Relaxed structures: K2NaGaI4

One point defect at a time was put into K2NaGaI4: Na-on-K antisite (site 1 of 2); I vacancy (next to 2 Ga, 3 K and 1 Na); Ga-on-I antisite (next to 2 Ga, 3 K and 1 Na). The perfect cell has 32 atoms. Its lattice was held, and the atoms relaxed.

K2NaGaI4 (P2/m), relaxed in HSE06:
{"group": "P2/m", "cell": {"a": 8.411, "b": 4.844, "c": 8.429, "beta": 109.32}, "sites": [["Ga", "1g", 0.5, 0, 0.5], ["I", "2m", 0.2389, 0, 0.7281], ["I", "2n", 0.2523, 0.5, 0.2698], ["K", "1a", 0, 0, 0], ["K", "1e", 0.5, 0.5, 0], ["Na", "1f", 0, 0.5, 0.5]]}

K2NaGaI4 (P2/m), relaxed in PBEsol:
{"group": "P2/m", "cell": {"a": 8.223, "b": 4.734, "c": 8.267, "beta": 109.27}, "sites": [["Ga", "1g", 0.5, 0, 0.5], ["I", "2m", 0.2405, 0, 0.7262], ["I", "2n", 0.2558, 0.5, 0.2727], ["K", "1a", 0, 0, 0], ["K", "1e", 0.5, 0.5, 0], ["Na", "1f", 0, 0.5, 0.5]]}

A neutral Na-on-K antisite (site 1 of 2) in K2NaGaI4 (P2/m), 32-atom cell, relaxed in HSE06:
{"group": "C2/m", "cell": {"a": 16.822, "b": 19.375, "c": 9.741, "beta": 125.25}, "sites": [["Ga", "2c", 0, 0, 0.5], ["Ga", "2d", 0, 0.5, 0.5], ["Ga", "4h", 0, 0.2474, 0.5], ["I", "4i", 0.2457, 0, 0.7292], ["I", "4i", 0.2478, 0, 0.2637], ["I", "8j", 0.0084, 0.1187, 0.2572], ["I", "8j", 0.0087, 0.3735, 0.273], ["I", "8j", 0.2436, 0.2487, 0.7267], ["K", "2b", 0, 0.5, 0], ["K", "4g", 0, 0.2489, 0], ["K", "8j", 0.2487, 0.1245, 0.0006], ["Na", "2a", 0, 0, 0], ["Na", "8j", 0.2477, 0.1239, 0.4954]]}

A neutral Na-on-K antisite (site 1 of 2) in K2NaGaI4 (P2/m), 32-atom cell, relaxed in PBEsol:
{"group": "C2/m", "cell": {"a": 16.447, "b": 18.936, "c": 9.545, "beta": 125.15}, "sites": [["Ga", "2c", 0, 0, 0.5], ["Ga", "2d", 0, 0.5, 0.5], ["Ga", "4h", 0, 0.2458, 0.5], ["I", "4i", 0.2437, 0, 0.7273], ["I", "4i", 0.25, 0, 0.2661], ["I", "8j", 0.0082, 0.1191, 0.2611], ["I", "8j", 0.0085, 0.3733, 0.276], ["I", "8j", 0.2422, 0.2487, 0.7252], ["K", "2b", 0, 0.5, 0], ["K", "4g", 0, 0.2491, 0], ["K", "8j", 0.2492, 0.1246, 0.001], ["Na", "2a", 0, 0, 0], ["Na", "8j", 0.2487, 0.1242, 0.4968]]}

A neutral Na-on-K antisite (site 1 of 2) in K2NaGaI4 (P2/m), 32-atom cell, relaxed in r2SCAN:
{"group": "C2/m", "cell": {"a": 16.712, "b": 19.237, "c": 9.686, "beta": 125.23}, "sites": [["Ga", "2c", 0, 0, 0.5], ["Ga", "2d", 0, 0.5, 0.5], ["Ga", "4h", 0, 0.2473, 0.5], ["I", "4i", 0.2455, 0, 0.7291], ["I", "4i", 0.2478, 0, 0.2635], ["I", "8j", 0.0082, 0.1188, 0.2572], ["I", "8j", 0.0086, 0.3735, 0.2729], ["I", "8j", 0.2437, 0.2488, 0.7269], ["K", "2b", 0, 0.5, 0], ["K", "4g", 0, 0.249, 0], ["K", "8j", 0.2489, 0.1246, 0.0005], ["Na", "2a", 0, 0, 0], ["Na", "8j", 0.2479, 0.124, 0.4957]]}

A neutral I vacancy (next to 2 Ga, 3 K and 1 Na) in K2NaGaI4 (P2/m), 32-atom cell, spin-polarized, relaxed in HSE06:
31
Lattice="-5.6216 0 -7.9549 8.4112 9.6875 0.0009 8.4112 -9.6875 0.0009" pbc="T T T"
K 2.807 0.015 -7.922
K -1.374 2.422 -7.902
K 6.968 2.422 -7.918
K 2.807 4.829 -7.922
I 4.161 -2.458 -5.819
I 8.516 0.064 -5.794
I 4.155 2.422 -5.804
I 8.516 4.78 -5.794
I 4.161 7.302 -5.819
I 8.423 -4.873 -5.74
I 0.012 0.029 -5.741
Ga 5.566 -8.97 -4.234
Ga 5.566 -5.561 -4.234
Na 1.418 -2.47 -3.954
Na 9.829 -2.373 -3.953
Ga 5.594 -0.083 -3.965
Na 1.489 2.422 -4.006
Ga 5.594 4.926 -3.965
Na 9.556 2.422 -3.743
I 2.776 -4.941 -2.195
I 7.061 -2.29 -2.154
I 11.188 0.097 -2.194
I 7.061 7.134 -2.154
I 7.113 -7.266 -2.071
I 2.775 0.016 -2.097
I 6.936 2.422 -2.083
I 2.775 4.828 -2.097
K 8.358 -4.664 -0.092
K 8.358 9.508 -0.092
K 4.227 -2.463 -0.003
K 12.638 -2.381 -0.002

A neutral I vacancy (next to 2 Ga, 3 K and 1 Na) in K2NaGaI4 (P2/m), 32-atom cell, spin-polarized, relaxed in PBEsol:
31
Lattice="-5.4955 0 -7.8043 8.2234 9.4679 0.0002 8.2234 -9.4679 0.0002" pbc="T T T"
K 2.742 -0.023 -7.789
K 6.83 2.367 -7.782
K 2.742 4.757 -7.789
K -1.407 2.367 -7.705
I 4.12 -2.43 -5.663
I 8.286 0.046 -5.658
I 4.092 2.367 -5.678
I 8.286 4.688 -5.658
I 4.12 7.164 -5.663
I 8.234 -4.731 -5.637
I 0.01 -0.003 -5.637
Ga 5.363 -9.006 -4.139
Ga 5.363 -5.196 -4.139
Na 1.379 -2.375 -3.878
Na 9.603 -2.359 -3.878
Ga 5.488 -0.048 -3.879
Na 1.412 2.367 -3.922
Ga 5.488 4.781 -3.879
Na 9.427 2.367 -3.745
I 2.75 -4.791 -2.168
I 10.973 0.057 -2.168
I 6.88 -7.101 -2.11
I 6.874 -2.344 -2.149
I 2.744 0.017 -2.091
I 6.776 2.367 -2.059
I 2.744 4.717 -2.091
I 6.874 7.078 -2.149
K 8.211 -4.669 -0.037
K 4.147 -2.398 -0.005
K 12.371 -2.336 -0.005
K 8.211 9.403 -0.037

A neutral I vacancy (next to 2 Ga, 3 K and 1 Na) in K2NaGaI4 (P2/m), 32-atom cell, spin-polarized, relaxed in r2SCAN:
31
Lattice="-5.5857 0 -7.9134 8.3559 9.6185 0.002 8.3559 -9.6185 0.002" pbc="T T T"
K 2.785 0.008 -7.888
K 6.922 2.405 -7.874
K 2.785 4.801 -7.888
K -1.391 2.405 -7.839
I 4.143 -2.431 -5.781
I 8.458 0.061 -5.757
I 4.131 2.405 -5.775
I 8.458 4.749 -5.757
I 4.143 7.241 -5.781
I 8.369 -4.827 -5.709
I 0.014 0.018 -5.711
Ga 5.502 -8.903 -4.246
Ga 5.502 -5.525 -4.246
Na 1.479 2.405 -3.985
Na 1.409 -2.44 -3.929
Na 9.765 -2.369 -3.927
Ga 5.564 -0.088 -3.933
Ga 5.564 4.898 -3.933
Na 9.507 2.405 -3.731
I 2.768 -4.893 -2.18
I 11.123 0.083 -2.178
I 7.039 -7.214 -2.091
I 7.005 -2.31 -2.148
I 2.762 0.014 -2.088
I 6.886 2.405 -2.06
I 2.762 4.795 -2.088
I 7.005 7.12 -2.148
K 8.321 -4.662 -0.066
K 8.321 9.472 -0.066
K 4.205 -2.45 0.002
K 12.561 -2.359 0.004

A neutral Ga-on-I antisite (next to 2 Ga, 3 K and 1 Na) in K2NaGaI4 (P2/m), 32-atom cell, spin-polarized, relaxed in HSE06:
32
Lattice="-5.6216 0 -7.9549 8.4112 9.6875 0.0009 8.4112 -9.6875 0.0009" pbc="T T T"
K -1.408 -2.42 -7.942
K 7.003 -2.424 -7.941
K 6.95 2.422 -7.92
I 4.145 -2.476 -5.818
I 8.463 0.016 -5.797
I 4.155 2.422 -5.831
I 8.463 4.828 -5.797
I 4.145 7.319 -5.818
I 8.426 -4.878 -5.741
I 0.015 0.034 -5.742
Ga 4.196 -7.266 -5.544
Ga 5.599 -9.182 -4.13
Ga 5.599 -5.349 -4.13
Na 1.408 -2.454 -3.951
Na 9.819 -2.39 -3.95
Ga 5.602 -0.083 -3.993
Na 1.525 2.422 -4.032
Ga 5.602 4.927 -3.993
Na 9.713 2.422 -3.846
I 7.023 -7.266 -2.196
I 7.018 -2.441 -2.181
I 2.764 0.008 -2.152
I 2.764 4.835 -2.152
I 7.018 7.285 -2.181
I 2.781 -4.847 -2.129
I 11.192 0.004 -2.128
I 7.014 2.422 -2.142
K 8.393 -4.799 -0.04
K 8.402 -0.032 -0.006
K 4.249 2.422 -0.026
K 8.402 4.876 -0.006
K 8.393 9.643 -0.04

A neutral Ga-on-I antisite (next to 2 Ga, 3 K and 1 Na) in K2NaGaI4 (P2/m), 32-atom cell, spin-polarized, relaxed in PBEsol:
32
Lattice="-5.4955 0 -7.8043 8.2234 9.4679 0.0002 8.2234 -9.4679 0.0002" pbc="T T T"
K 2.736 -9.435 -7.789
K 2.736 -4.767 -7.789
K -1.376 -2.365 -7.794
K 6.847 -2.369 -7.794
K -1.366 2.367 -7.794
K 6.815 2.367 -7.802
I 4.084 -2.428 -5.677
I 8.234 0.009 -5.667
I 4.09 2.367 -5.713
I 8.234 4.725 -5.667
I 4.084 7.162 -5.677
I 8.238 -4.748 -5.633
I 0.015 0.014 -5.633
Ga 4.18 -7.101 -5.333
Ga 5.468 -9.076 -4.047
Ga 5.468 -5.126 -4.047
Na 1.369 -2.379 -3.881
Na 9.592 -2.355 -3.881
Ga 5.465 -0.06 -3.92
Na 1.462 2.367 -3.941
Ga 5.465 4.794 -3.92
Na 9.516 2.367 -3.817
I 6.863 -7.101 -2.184
I 6.811 -2.492 -2.194
I 6.811 7.226 -2.194
I 2.739 -4.723 -2.119
I 2.724 0.008 -2.125
I 10.962 -0.011 -2.119
I 6.825 2.367 -2.124
I 2.724 4.726 -2.125
K 8.206 -0.062 -0.035
K 8.206 4.796 -0.035

A neutral Ga-on-I antisite (next to 2 Ga, 3 K and 1 Na) in K2NaGaI4 (P2/m), 32-atom cell, spin-polarized, relaxed in r2SCAN:
32
Lattice="-5.5857 0 -7.9134 8.3559 9.6185 0.002 8.3559 -9.6185 0.002" pbc="T T T"
K -1.4 -2.407 -7.898
K 6.956 -2.402 -7.896
K 6.903 2.405 -7.868
I 4.125 -2.451 -5.778
I 8.405 0.014 -5.757
I 4.125 2.405 -5.799
I 8.405 4.795 -5.757
I 4.125 7.261 -5.778
I 8.359 -4.841 -5.7
I 0.003 0.032 -5.702
Ga 4.161 -7.214 -5.56
Ga 5.545 -9.027 -4.182
Ga 5.545 -5.4 -4.182
Ga 5.573 -0.103 -3.957
Na 1.521 2.405 -4.001
Ga 5.573 4.912 -3.957
Na 1.4 -2.439 -3.918
Na 9.756 -2.37 -3.916
Na 9.657 2.405 -3.826
I 6.964 -7.214 -2.195
I 6.971 -2.424 -2.159
I 6.971 7.233 -2.159
I 2.774 -4.819 -2.12
I 2.742 0.005 -2.133
I 11.13 0.009 -2.118
I 6.971 2.405 -2.12
I 2.742 4.804 -2.133
K 8.342 -4.779 -0.02
K 8.35 -0.029 0
K 4.22 2.405 -0.028
K 8.35 4.838 0
K 8.342 9.588 -0.02
